Computed properties of Ti4Te3SeH4I4 (R3m)

This crystal was built from HfTeHI (R3m) by replacing 25% of the Te by Se in an ordered pattern, then replacing Hf by Ti.

Method
The geometry is from r2SCAN+rVV10 (our DFT code, 500 eV cutoff) under symmetry constraints. Single-point runs followed with the hybrid HSE06 (our DFT code).

Computing times, on virtual CPUs of a shared AMD EPYC server
Method | k-points | One run
r2SCAN+rVV10 (our DFT code) | 5×5×5 | 2.7 min on 2 CPUs
r2SCAN+rVV10 (VASP) | 5×5×5 | not given
SCAN+rVV10 (VASP) | 5×5×5 | not given
PBE0 (VASP) | 2×2×2 | not given
HSE06 (our DFT code) | 3×3×3 | 2.4 min on 2 CPUs
One run is the wall time to compute the 16-atom cell from scratch, at fixed geometry with those k-points, plus any analysis of its bands, orbitals and charges, which differs between methods. Semilocal runs correct the energies, forces and stresses of PBE0 (VASP) for a coarse k-mesh, and a single run's time leaves them out.

Spin-orbit coupling is left out of the properties listed below, though the crystal holds I and Te. The formation energy's elemental references include the I2 molecule.

Structure
The crystal is trigonal (R3m). Its primitive cell in POSCAR format:
Ti4Te3SeH4I4
1.0
0 0 -7.1641
6.2043 0 -3.5821
2.0681 -7.3285 3.5821
H Se Te I Ti
4 1 3 4 4
Direct
0.3314 0.8363 0.9951
0.3314 0.3323 0.9951
0.8274 0.8363 0.9951
0.8338 0.3331 0.0008
0.3144 0.5928 0.2216
0.3352 0.0824 0.253
0.8354 0.5822 0.253
0.8354 0.0824 0.253
0.985 0.2575 0.73
0.9838 0.7581 0.7257
0.4874 0.2575 0.73
0.4874 0.7551 0.73
0.0031 0.9942 0.0004
0.0031 0.5027 0.0004
0.499 0.0005 0.9986
0.4946 0.5027 0.0004

Properties
Band gap (eV): r2SCAN+rVV10 gives 1.00, HSE06 gives 1.47
Formation energy (eV/atom): r2SCAN+rVV10 gives −0.809
Volume per atom (Å³): r2SCAN+rVV10 gives 20.36
Harmonic-mean electron mass (m_e): r2SCAN+rVV10 gives 0.956

In r2SCAN+rVV10 the gap is indirect; the valence edge is mainly Ti d and Te p; the conduction edge is mainly Ti d. PBE0 typically makes a semiconductor's gap 0.5 eV too wide. The hybrid PBE0 in the program VASP disagrees on the band gap, giving 2.20 eV.

Stability
At 0 K, rVV10 in our DFT code finds no imaginary vibration at the zone centre.